Relaxed structures: Rh2NiZn3

In Rh2NiZn3, one Zn atom in 18 (next to 1 Ni, 7 Rh and 6 Zn) was replaced by Al or Ga. All runs used one cell of 36 atoms, in which the atoms and the lattice relaxed.

Rh2NiZn3 (P-3m1), relaxed in HSE06:
{"group": "P-3m1", "cell": {"a": 4.182, "c": 10.234}, "sites": [["Ni", "2d", "1/3", "2/3", 0.835], ["Rh", "1a", 0, 0, 0], ["Rh", "1b", 0, 0, 0.5], ["Rh", "2d", "1/3", "2/3", 0.329], ["Zn", "2c", 0, 0, 0.2472], ["Zn", "2d", "1/3", "2/3", 0.0821], ["Zn", "2d", "1/3", "2/3", 0.5858]]}

Rh2NiZn3 (P-3m1), relaxed in HISS:
{"group": "P-3m1", "cell": {"a": 4.164, "c": 10.189}, "sites": [["Ni", "2d", "1/3", "2/3", 0.165], ["Rh", "1a", 0, 0, 0], ["Rh", "1b", 0, 0, 0.5], ["Rh", "2d", "1/3", "2/3", 0.6707], ["Zn", "2c", 0, 0, 0.247], ["Zn", "2d", "1/3", "2/3", 0.4139], ["Zn", "2d", "1/3", "2/3", 0.918]]}

Al substituting for Zn (next to 1 Ni, 7 Rh and 6 Zn) in Rh2NiZn3 (P-3m1), 1 in 18, relaxed in r2SCAN:
{"group": "P31m", "cell": {"a": 7.209, "c": 10.209}, "sites": [["Al", "1a", 0, 0, 0.4171], ["Ni", "1a", 0, 0, 0.1668], ["Ni", "2b", "1/3", "2/3", 0.1646], ["Ni", "3c", 0, 0.3329, 0.8354], ["Rh", "1a", 0, 0, 0.6708], ["Rh", "2b", "1/3", "2/3", 0.6708], ["Rh", "3c", 0, 0.3294, 0.3292], ["Rh", "3c", 0, 0.6668, 0.9998], ["Rh", "3c", 0, 0.6688, 0.499], ["Zn", "1a", 0, 0, 0.9185], ["Zn", "2b", "1/3", "2/3", 0.413], ["Zn", "2b", "1/3", "2/3", 0.9175], ["Zn", "3c", 0, 0.3334, 0.0821], ["Zn", "3c", 0, 0.3345, 0.5872], ["Zn", "3c", 0, 0.6644, 0.2459], ["Zn", "3c", 0, 0.6664, 0.753]]}

Al substituting for Zn (next to 1 Ni, 7 Rh and 6 Zn) in Rh2NiZn3 (P-3m1), 1 in 18, relaxed in PBEsol:
{"group": "P31m", "cell": {"a": 7.184, "c": 10.173}, "sites": [["Al", "1a", 0, 0, 0.4169], ["Ni", "1a", 0, 0, 0.1665], ["Ni", "2b", "1/3", "2/3", 0.1645], ["Ni", "3c", 0, 0.3329, 0.8355], ["Rh", "1a", 0, 0, 0.6704], ["Rh", "2b", "1/3", "2/3", 0.6702], ["Rh", "3c", 0, 0.3297, 0.3297], ["Rh", "3c", 0, 0.6668, 0.9998], ["Rh", "3c", 0, 0.6684, 0.4991], ["Zn", "1a", 0, 0, 0.9183], ["Zn", "2b", "1/3", "2/3", 0.4128], ["Zn", "2b", "1/3", "2/3", 0.9173], ["Zn", "3c", 0, 0.3333, 0.0823], ["Zn", "3c", 0, 0.3344, 0.5874], ["Zn", "3c", 0, 0.6644, 0.2459], ["Zn", "3c", 0, 0.6663, 0.7531]]}

Al substituting for Zn (next to 1 Ni, 7 Rh and 6 Zn) in Rh2NiZn3 (P-3m1), 1 in 18, relaxed in r2SCAN+rVV10:
{"group": "P31m", "cell": {"a": 7.182, "c": 10.171}, "sites": [["Al", "1a", 0, 0, 0.4169], ["Ni", "1a", 0, 0, 0.1666], ["Ni", "2b", "1/3", "2/3", 0.1646], ["Ni", "3c", 0, 0.3329, 0.8354], ["Rh", "1a", 0, 0, 0.6708], ["Rh", "2b", "1/3", "2/3", 0.6707], ["Rh", "3c", 0, 0.3297, 0.3293], ["Rh", "3c", 0, 0.6668, 0.9998], ["Rh", "3c", 0, 0.6685, 0.4991], ["Zn", "1a", 0, 0, 0.9185], ["Zn", "2b", "1/3", "2/3", 0.4129], ["Zn", "2b", "1/3", "2/3", 0.9175], ["Zn", "3c", 0, 0.3334, 0.0821], ["Zn", "3c", 0, 0.3344, 0.5873], ["Zn", "3c", 0, 0.6645, 0.2459], ["Zn", "3c", 0, 0.6664, 0.7531]]}

Al substituting for Zn (next to 1 Ni, 7 Rh and 6 Zn) in Rh2NiZn3 (P-3m1), 1 in 18, relaxed in HSE06:
{"group": "P31m", "cell": {"a": 7.234, "c": 10.24}, "sites": [["Al", "1a", 0, 0, 0.4177], ["Ni", "1a", 0, 0, 0.1682], ["Ni", "2b", "1/3", "2/3", 0.1648], ["Ni", "3c", 0, 0.3329, 0.8351], ["Rh", "1a", 0, 0, 0.6692], ["Rh", "2b", "1/3", "2/3", 0.6707], ["Rh", "3c", 0, 0.3278, 0.3298], ["Rh", "3c", 0, 0.6669, 0.9998], ["Rh", "3c", 0, 0.6703, 0.4987], ["Zn", "1a", 0, 0, 0.9182], ["Zn", "2b", "1/3", "2/3", 0.4138], ["Zn", "2b", "1/3", "2/3", 0.9175], ["Zn", "3c", 0, 0.3332, 0.0822], ["Zn", "3c", 0, 0.3356, 0.5867], ["Zn", "3c", 0, 0.6632, 0.2463], ["Zn", "3c", 0, 0.6667, 0.7525]]}

Al substituting for Zn (next to 1 Ni, 7 Rh and 6 Zn) in Rh2NiZn3 (P-3m1), 1 in 18, relaxed in HISS:
{"group": "P31m", "cell": {"a": 7.203, "c": 10.197}, "sites": [["Al", "1a", 0, 0, 0.4174], ["Ni", "1a", 0, 0, 0.1683], ["Ni", "2b", "1/3", "2/3", 0.1648], ["Ni", "3c", 0, 0.3329, 0.8351], ["Rh", "1a", 0, 0, 0.6689], ["Rh", "2b", "1/3", "2/3", 0.6704], ["Rh", "3c", 0, 0.3277, 0.33], ["Rh", "3c", 0, 0.6669, 0.9998], ["Rh", "3c", 0, 0.6703, 0.4987], ["Zn", "1a", 0, 0, 0.9182], ["Zn", "2b", "1/3", "2/3", 0.4136], ["Zn", "2b", "1/3", "2/3", 0.9175], ["Zn", "3c", 0, 0.3333, 0.0822], ["Zn", "3c", 0, 0.3357, 0.5869], ["Zn", "3c", 0, 0.6632, 0.2461], ["Zn", "3c", 0, "2/3", 0.7527]]}

Ga substituting for Zn (next to 1 Ni, 7 Rh and 6 Zn) in Rh2NiZn3 (P-3m1), 1 in 18, relaxed in r2SCAN:
{"group": "P31m", "cell": {"a": 7.212, "c": 10.211}, "sites": [["Ga", "1a", 0, 0, 0.4154], ["Ni", "1a", 0, 0, 0.1665], ["Ni", "2b", "1/3", "2/3", 0.1644], ["Ni", "3c", 0, 0.3332, 0.8356], ["Rh", "1a", 0, 0, 0.6704], ["Rh", "2b", "1/3", "2/3", 0.6713], ["Rh", "3c", 0, 0.3296, 0.3292], ["Rh", "3c", 0, 0.6668, 0.9997], ["Rh", "3c", 0, 0.669, 0.4991], ["Zn", "1a", 0, 0, 0.9181], ["Zn", "2b", "1/3", "2/3", 0.4133], ["Zn", "2b", "1/3", "2/3", 0.9177], ["Zn", "3c", 0, 0.3331, 0.0821], ["Zn", "3c", 0, 0.3359, 0.5878], ["Zn", "3c", 0, 0.6628, 0.2456], ["Zn", "3c", 0, 0.6668, 0.753]]}

Ga substituting for Zn (next to 1 Ni, 7 Rh and 6 Zn) in Rh2NiZn3 (P-3m1), 1 in 18, relaxed in PBEsol:
{"group": "P31m", "cell": {"a": 7.188, "c": 10.175}, "sites": [["Ga", "1a", 0, 0, 0.4152], ["Ni", "1a", 0, 0, 0.1664], ["Ni", "2b", "1/3", "2/3", 0.1643], ["Ni", "3c", 0, 0.3332, 0.8357], ["Rh", "1a", 0, 0, 0.6699], ["Rh", "2b", "1/3", "2/3", 0.6706], ["Rh", "3c", 0, 0.3297, 0.3297], ["Rh", "3c", 0, 0.6668, 0.9997], ["Rh", "3c", 0, 0.6688, 0.4992], ["Zn", "1a", 0, 0, 0.9179], ["Zn", "2b", "1/3", "2/3", 0.4131], ["Zn", "2b", "1/3", "2/3", 0.9175], ["Zn", "3c", 0, 0.3331, 0.0823], ["Zn", "3c", 0, 0.3357, 0.5879], ["Zn", "3c", 0, 0.6629, 0.2456], ["Zn", "3c", 0, 0.6668, 0.7531]]}

Ga substituting for Zn (next to 1 Ni, 7 Rh and 6 Zn) in Rh2NiZn3 (P-3m1), 1 in 18, relaxed in r2SCAN+rVV10:
{"group": "P31m", "cell": {"a": 7.185, "c": 10.172}, "sites": [["Ga", "1a", 0, 0, 0.4153], ["Ni", "1a", 0, 0, 0.1665], ["Ni", "2b", "1/3", "2/3", 0.1644], ["Ni", "3c", 0, 0.3332, 0.8356], ["Rh", "1a", 0, 0, 0.6704], ["Rh", "2b", "1/3", "2/3", 0.6711], ["Rh", "3c", 0, 0.3298, 0.3293], ["Rh", "3c", 0, 0.6668, 0.9997], ["Rh", "3c", 0, 0.6688, 0.4992], ["Zn", "1a", 0, 0, 0.9181], ["Zn", "2b", "1/3", "2/3", 0.4132], ["Zn", "2b", "1/3", "2/3", 0.9177], ["Zn", "3c", 0, 0.3332, 0.0821], ["Zn", "3c", 0, 0.3358, 0.5878], ["Zn", "3c", 0, 0.663, 0.2455], ["Zn", "3c", 0, 0.6668, 0.7531]]}

Ga substituting for Zn (next to 1 Ni, 7 Rh and 6 Zn) in Rh2NiZn3 (P-3m1), 1 in 18, relaxed in HSE06:
{"group": "P31m", "cell": {"a": 7.238, "c": 10.243}, "sites": [["Ga", "1a", 0, 0, 0.416], ["Ni", "1a", 0, 0, 0.1675], ["Ni", "2b", "1/3", "2/3", 0.1647], ["Ni", "3c", 0, 0.3332, 0.8353], ["Rh", "1a", 0, 0, 0.6694], ["Rh", "2b", "1/3", "2/3", 0.6711], ["Rh", "3c", 0, 0.3287, 0.3296], ["Rh", "3c", 0, 0.6668, 0.9997], ["Rh", "3c", 0, 0.6699, 0.4989], ["Zn", "1a", 0, 0, 0.9179], ["Zn", "2b", "1/3", "2/3", 0.414], ["Zn", "2b", "1/3", "2/3", 0.9177], ["Zn", "3c", 0, 0.3331, 0.0822], ["Zn", "3c", 0, 0.3365, 0.5871], ["Zn", "3c", 0, 0.6623, 0.246], ["Zn", "3c", 0, 0.667, 0.7525]]}

Ga substituting for Zn (next to 1 Ni, 7 Rh and 6 Zn) in Rh2NiZn3 (P-3m1), 1 in 18, relaxed in HISS:
{"group": "P31m", "cell": {"a": 7.207, "c": 10.199}, "sites": [["Ga", "1a", 0, 0, 0.4158], ["Ni", "1a", 0, 0, 0.1678], ["Ni", "2b", "1/3", "2/3", 0.1647], ["Ni", "3c", 0, 0.3332, 0.8353], ["Rh", "1a", 0, 0, 0.6689], ["Rh", "2b", "1/3", "2/3", 0.6708], ["Rh", "3c", 0, 0.3285, 0.3299], ["Rh", "3c", 0, 0.6668, 0.9998], ["Rh", "3c", 0, 0.67, 0.4989], ["Zn", "1a", 0, 0, 0.9179], ["Zn", "2b", "1/3", "2/3", 0.4138], ["Zn", "2b", "1/3", "2/3", 0.9177], ["Zn", "3c", 0, 0.3331, 0.0822], ["Zn", "3c", 0, 0.3365, 0.5873], ["Zn", "3c", 0, 0.6622, 0.2458], ["Zn", "3c", 0, 0.667, 0.7527]]}
